Relaxed structures: Sb2Te3

In Sb2Te3, every Te atom was replaced by S or Se. Each began in the structure of Sb2Te3, and the atoms and the lattice relaxed within its symmetry.

Sb2Te3 (C2/m), unstable to distortion according to a learned potential, relaxed in rev-vdW-DF2 (VASP):
{"group": "C2/m", "cell": {"a": 15.389, "b": 4.281, "c": 9.86, "beta": 94.98}, "sites": [["Sb", "4i", 0.02, 0, 0.7871], ["Sb", "4i", 0.2311, 0, 0.1921], ["Te", "4i", 0.0737, 0.5, 0.3695], ["Te", "4i", 0.1348, 0.5, 0.9956], ["Te", "4i", 0.1721, 0, 0.6324]]}

Sb2Te3 (C2/m), unstable to distortion according to a learned potential, relaxed in LDA (CP2K):
{"group": "C2/m", "cell": {"a": 15.131, "b": 4.248, "c": 9.717, "beta": 95.47}, "sites": [["Sb", "4i", 0.0196, 0, 0.7854], ["Sb", "4i", 0.2303, 0, 0.1911], ["Te", "4i", 0.0745, 0.5, 0.3736], ["Te", "4i", 0.1336, 0.5, 0.9941], ["Te", "4i", 0.1729, 0, 0.6321]]}

Sb2S3 (C2/m), relaxed in rev-vdW-DF2 (VASP):
{"group": "C2/m", "cell": {"a": 14.253, "b": 3.82, "c": 9.118, "beta": 95.66}, "sites": [["S", "4i", 0.0663, 0.5, 0.354], ["S", "4i", 0.145, 0.5, 0.9952], ["S", "4i", 0.16, 0, 0.6546], ["Sb", "4i", 0.0147, 0, 0.7948], ["Sb", "4i", 0.2389, 0, 0.193]]}

Sb2Se3 (C2/m), unstable to distortion according to a learned potential, relaxed in rev-vdW-DF2 (VASP):
{"group": "C2/m", "cell": {"a": 14.619, "b": 3.992, "c": 9.347, "beta": 94.93}, "sites": [["Sb", "4i", 0.0176, 0, 0.7903], ["Sb", "4i", 0.2353, 0, 0.1946], ["Se", "4i", 0.0697, 0.5, 0.3625], ["Se", "4i", 0.1397, 0.5, 0.9958], ["Se", "4i", 0.1659, 0, 0.6399]]}

Sb2Se3 (C2/m), unstable to distortion according to a learned potential, relaxed in LDA (CP2K):
{"group": "C2/m", "cell": {"a": 14.422, "b": 3.957, "c": 9.01, "beta": 95.43}, "sites": [["Sb", "4i", 0.0185, 0, 0.7882], ["Sb", "4i", 0.2343, 0, 0.1984], ["Se", "4i", 0.0701, 0.5, 0.3695], ["Se", "4i", 0.1396, 0.5, 0.9953], ["Se", "4i", 0.166, 0, 0.6321]]}
